Magnetic moments of LuFe4B3O10 (Cm)

The starting structure is that of Ca4SmB3O10 (Cm), with Ca replaced by Fe, and Sm replaced by Lu.

VASP relaxed the atoms and the lattice in PBE+U, with PBE PAW potentials (B, O, Fe_pv, Lu_3), a 520 eV cutoff, Gaussian smearing of 0.05 eV, U = 5.3 eV on Fe d and 4×4×7 k-points along the computed cell's own vectors. r2SCAN was run once at that geometry, with no U, from the same starting spins. The spins are collinear and spin–orbit coupling is left out, so no moment has an orbital part. An atom's moment is the part within a sphere round it, so the atoms' moments needn't add up to the cell's. In a test, such moments on V to Ni lay typically 0.2 to 0.4 μB from measured ordered moments. In a test, a search of spin orders like the one below ended with antiparallel spins for three in four known antiferromagnets, and with parallel ones for seven in eight ferromagnets.

Computing times, on virtual CPUs of a shared server
Method | k-points | Work | Runs | Total CPU time
PBE+U (VASP) | 4×4×7 | 1 cell of 18 atoms, relaxed | 8 | 13 h
r2SCAN (VASP) | 4×4×7 | 1 cell of 18 atoms, fixed geometry | 1 | 2.8 h
A total includes any relaxation, mostly from another method's geometry, and further runs for band edges, spin states, other properties or references, whose cells and meshes can differ.

A machine-learned potential finds that the relaxed structure, once disturbed, distorts and gains about 16 meV per atom or more. With the Lu_3 pseudopotential, Lu's bonds to O and F come out up to about 1% shorter than in all-electron runs with the same functional, and volumes up to 4% smaller. The PBE+U formation energy is against the pure elements, each relaxed by the same method but with no U on Fe. It includes the fitted corrections of Wang et al. (2021) that the Materials Project uses: −0.687 eV for each O and −2.256 eV for each Fe. In a test on known compounds, such values lay typically 0.05 eV per atom from measured enthalpies, and over 0.18 in one case of ten. It doesn't show whether the crystal is stable against other compounds.

The crystal is monoclinic (Cm). Its 18-atom cell in POSCAR format:
LuFe4B3O10
1.0
3.8263 -7.6315 0.0219
3.8263 7.6315 0.0219
-0.6446 0 3.2854
B O Fe Lu
3 10 4 1
Direct
0.8468 0.2435 0.9159
0.2435 0.8468 0.9159
0.6258 0.6258 0.2976
0.8098 0.8098 0.4045
0.6158 0.4583 0.246
0.1908 0.1908 0.5865
0.7561 0.0426 0.9044
0.0426 0.7561 0.9044
0.307 0.7528 0.7117
0.7528 0.307 0.7117
0.3862 0.0365 0.1298
0.0365 0.3862 0.1298
0.4583 0.6158 0.246
0.9076 0.5416 0.3318
0.5416 0.9076 0.3318
0.2452 0.4703 0.6732
0.4703 0.2452 0.6732
0.0012 0.0012 0.9975

Spin moments in μB, in the same order of atoms:
PBE+U: 0.00 0.00 0.00 0.00 0.05 0.00 −0.02 0.02 −0.04 0.04 0.01 −0.01 −0.05 3.76 −3.76 −3.76 3.76 0.00
r2SCAN: 0.01 0.00 0.00 0.00 −0.09 0.00 0.05 −0.05 0.08 −0.09 −0.02 0.03 0.09 −3.64 3.65 3.66 −3.67 0.00

Net spin moment of the 18-atom cell: PBE+U gives 0.00 μB, r2SCAN gives 0.02 μB
Formation energy: PBE+U gives −2.453 eV/atom
Volume: PBE+U gives 10.67 Å³ per atom

In PBE+U the state given has antiparallel spins that cancel, and a gap at the computed k-points. Its spins started with sizes of 5 μB on Fe. The crystal was first relaxed from a start with parallel spins, and two other patterns of signs were then tried at that geometry. The lower lay 8 meV per atom of Fe below the first state, so it was relaxed in its turn and is the one given. The first had parallel spins, with a net moment of 16.00 μB for this cell. So small a difference leaves the true order open. The relaxation kept the symmetry of the atoms and their starting spins. Any distortions of under 0.02 Å were then averaged out.